Crystal record: Tl2SrPbBr6 (R3)

This crystal was derived from TlPbBr3 (R3c) by replacing 50% of the Pb by Sr in an ordered pattern.

We optimised the atoms and lattice with plane-wave r2SCAN in our DFT code, keeping the symmetry. We then ran the hybrid HSE06 (VASP) on the result. For comparison we relaxed it with PBEsol (our DFT code).

Computing times, on virtual CPUs of a shared AMD EPYC server
Method | k-points | One run
r2SCAN (our DFT code) | 4×4×4 | 67 s on 1 CPU
PBEsol (our DFT code) | 4×4×4 | 31 s on 1 CPU
r2SCAN+rVV10 (our DFT code) | 4×4×4 | 30 s on 1 CPU
HSE06 (VASP) | 2×2×2 | not given
HSEsol (VASP) | 2×2×2 | not given
One run is the wall time to compute the 10-atom cell from scratch, at fixed geometry with those k-points, plus any analysis of its bands, orbitals and charges, which differs between methods.

Spin-orbit coupling is left out of the properties listed below, though the crystal holds Pb and Tl. The formation energy's elemental references include the Br2 molecule.

The crystal is trigonal (R3). Its primitive cell in fractional coordinates:
a, b, c = 8.262, 8.262, 8.262 Å; α, β, γ = 59.03°, 59.03°, 59.03°
Br 0.0708 0.4325 0.6451
Br 0.4325 0.6451 0.0708
Br 0.6451 0.0708 0.4325
Br 0.1477 0.9318 0.5705
Br 0.5705 0.1477 0.9318
Br 0.9318 0.5705 0.1477
Tl 0.0015 0.0015 0.0015
Tl 0.5013 0.5013 0.5013
Sr 0.7884 0.7884 0.7884
Pb 0.2889 0.2889 0.2889

Band gap (eV): r2SCAN gives 3.88, HSE06 gives 4.33, PBEsol gives 3.33
Formation energy (eV/atom): r2SCAN gives −1.531, PBEsol gives −1.334
Volume per atom (Å³): r2SCAN gives 39.00, PBEsol gives 37.55
Mean static permittivity: r2SCAN gives 11.4, PBEsol gives 11.4
Bulk modulus (GPa): PBEsol gives 20

In r2SCAN the gap is direct; the valence edge is mainly Br p.

At 0 K, r2SCAN finds no imaginary vibration at the zone centre. Its r2SCAN energy of mixing from TlPbBr3 and TlSrBr3 in the R3c structure is +4 meV/atom.